Relaxed structures: NbW2ReS8

In NbW2ReS8, a fraction x of the W atoms was replaced by Mo. Every composition used one cell of 12 atoms with 2 of these sites, and the atoms and the lattice relaxed.

NbMoWReS8 (Pmm2), relaxed in r2SCAN+D3(BJ) (VASP):
{"group": "Pmm2", "cell": {"a": 3.233, "b": 11.971, "c": 5.563}, "sites": [["Mo", "1d", 0.5, 0.5, 0.671], ["Nb", "1c", 0.5, 0, 0.3317], ["Re", "1b", 0, 0.5, 0.1607], ["S", "2g", 0, 0.1311, 0.1637], ["S", "2g", 0, 0.3716, 0.8343], ["S", "2h", 0.5, 0.1288, 0.6734], ["S", "2h", 0.5, 0.3754, 0.3284], ["W", "1a", 0, 0, 0.8372]]}

NbMoWReS8 (Pmm2), relaxed in rev-vdW-DF2 (VASP):
{"group": "Pmm2", "cell": {"a": 3.227, "b": 11.947, "c": 5.558}, "sites": [["Mo", "1d", 0.5, 0.5, 0.6718], ["Nb", "1c", 0.5, 0, 0.332], ["Re", "1b", 0, 0.5, 0.16], ["S", "2g", 0, 0.1328, 0.1638], ["S", "2g", 0, 0.3694, 0.834], ["S", "2h", 0.5, 0.1306, 0.6729], ["S", "2h", 0.5, 0.3734, 0.329], ["W", "1a", 0, 0, 0.8368]]}

NbMo2ReS8 (Pmm2), relaxed in rev-vdW-DF2 (VASP):
{"group": "Pmm2", "cell": {"a": 3.227, "b": 11.916, "c": 5.553}, "sites": [["Mo", "1a", 0, 0, 0.8361], ["Mo", "1d", 0.5, 0.5, 0.6714], ["Nb", "1c", 0.5, 0, 0.3327], ["Re", "1b", 0, 0.5, 0.1602], ["S", "2g", 0, 0.1328, 0.164], ["S", "2g", 0, 0.369, 0.834], ["S", "2h", 0.5, 0.1306, 0.6728], ["S", "2h", 0.5, 0.3728, 0.3289]]}
